Crystal record: PbGe3O8 (Cmmm)

This crystal was modelled from PbSi3O8 (Cmmm; itself made from SiO2 by substitution) by replacing Si by Ge.

How was it computed?
PBE: plane-wave DFT, gave the structure
MACE-MPA-0: machine-learned potential, relaxed for itself

Computing times, on virtual CPUs of a shared Intel Xeon (Granite Rapids) server
Method | k-points | One run
PBE | 6×6×5 | 61 s on 1 CPU
MACE-MPA-0 | n/a | under 1 s on 1 CPU
One run is the wall time to compute the 12-atom cell from scratch, at fixed geometry with those k-points, plus any analysis of its bands, orbitals and charges, which differs between methods.

Where are the atoms?
The crystal is orthorhombic (Cmmm). Its primitive cell in POSCAR format:
PbGe3O8
1.0
3.2344 -3.3154 0
3.2344 3.3154 0
0 0 6.1018
O Ge Pb
8 3 1
Direct
0.307 0.693 0
0.2023 0.2023 0.2241
0.693 0.307 0
0.7977 0.7977 0.2241
0.3262 0.6738 0.5
0.2023 0.2023 0.7759
0.6738 0.3262 0.5
0.7977 0.7977 0.7759
0.5 0.5 0.2395
0 0 0
0.5 0.5 0.7605
0 0 0.5

Ge has 6 O at 1.89 to 2.04 Å; Pb has 6 O at 2.13 to 2.16 Å.

What does the calculation predict?
Property | Method and value
Formation energy (eV/atom) | PBE gives −1.311, MACE-MPA-0 gives −1.511
Volume per atom (Å³) | PBE gives 10.91, MACE-MPA-0 gives 10.90
Bulk modulus (GPa) | PBE gives 168, MACE-MPA-0 gives 172
Shear modulus (GPa) | PBE gives 86, MACE-MPA-0 gives 96
Highest TO phonon at Γ (cm⁻¹) | PBE gives 744, MACE-MPA-0 gives 705

It has no band gap in PBE.

What is known of its stability?
At 0 K, PBE finds no imaginary vibration at the zone centre.